Computed properties of TiZr3SSe7 (P3m1)

This crystal was built from HfZr3SSe7 (P3m1; itself made from ZrSe2 by substitution) by replacing Hf by Ti.

Method
The DFT code relaxed the cell in PBE+D3(BJ), with the DFT code's soft PAW datasets, plane waves to 420 eV, Gaussian smearing of 0.1 eV.

Computing times, on virtual CPUs of a shared Intel Xeon (Granite Rapids) server
Method | k-points | One run
PBE+D3(BJ) | 10×10×1 | 1.7 min on 1 CPU
One run is the wall time to compute the 12-atom cell from scratch, at fixed geometry with those k-points, plus any analysis of its bands, orbitals and charges, which differs between methods.

The density of states is a broadened average over interpolated bands, and can be 20% or more from the value at the Fermi level itself. The formation energy's elemental references include the S8 molecule.

Properties
Property | PBE+D3(BJ)
Formation energy (eV/atom) | −1.316
Volume per atom (Å³) | 22.99
Density of states within 0.4 eV of E_F (states/eV per atom) | 0.20

It has no band gap in PBE+D3(BJ), and the states at the Fermi level are mainly Se p, Zr d and Ti d.

Structure
Trigonal, P3m1 (No. 156), with a = 3.666 Å, c = 23.712 Å
S 1b (1/3, 2/3, 0.0608)
Se 1c (2/3, 1/3, 0.1790), 1c (2/3, 1/3, 0.4346), 1b (1/3, 2/3, 0.3164), 1c (2/3, 1/3, 0.6891), 1b (1/3, 2/3, 0.5722), 1c (2/3, 1/3, 0.9311), 1b (1/3, 2/3, 0.8136)
Zr 1a (0, 0, 0.0010), 1a (0, 0, 0.2476), 1a (0, 0, 0.5033)
Ti 1a (0, 0, 0.7514)